Relaxed structures: LiSbSe2

Films of LiSbSe2 with (010) faces were cut to different thicknesses. Each has the bulk's composition, and bare surfaces. The in-plane lattice was held at the bulk's, and all atoms relaxed.

The (010) surface of LiSbSe2 (Cm), 5.7 Å film, relaxed in PBE (VASP):
8
Lattice="5.9208 -0.0003 0 -0.2063 5.7699 0 0 0 15.8625" pbc="T T F"
Se -0.084 5.75 6.376
Sb 2.649 0.128 6.56
Se 2.933 2.875 6.691
Li 5.702 3.055 6.921
Li 5.805 0.17 8.941
Se 2.83 5.76 9.171
Sb 2.545 3.013 9.303
Se 0.019 2.866 9.487

The (010) surface of LiSbSe2 (Cm), 8.6 Å film, relaxed in PBE (VASP):
12
Lattice="5.9208 -0.0003 0 -0.2063 5.7699 0 0 0 18.7249" pbc="T T F"
Se 2.924 2.84 6.542
Se 0.062 0.032 6.554
Sb 2.562 0.257 6.586
Li 5.68 2.926 6.808
Se 3.169 0.045 9.362
Li 0 0.069 9.362
Se 0.051 2.883 9.362
Sb 2.62 3.01 9.362
Li 5.68 2.926 11.917
Sb 2.562 0.257 12.139
Se 0.062 0.032 12.171
Se 2.924 2.84 12.183

The (010) surface of LiSbSe2 (Cm), 11.4 Å film, relaxed in PBE (VASP):
16
Lattice="5.9208 -0.0003 0 -0.2063 5.7699 0 0 0 21.5874" pbc="T T F"
Se 0.066 0.011 6.512
Sb 2.576 0.166 6.523
Se 2.887 2.895 6.56
Li 5.653 3.022 6.875
Se 3.097 0.008 9.151
Sb 2.575 3.029 9.204
Li 0.002 0.062 9.287
Se 0.034 2.885 9.44
Se 0.137 0 12.147
Li -0.101 2.947 12.3
Sb 2.679 0.144 12.384
Se 2.994 2.893 12.437
Li 5.756 0.137 14.712
Se 2.99 0.01 15.028
Se -0.037 2.896 15.076
Sb 2.473 3.051 15.065
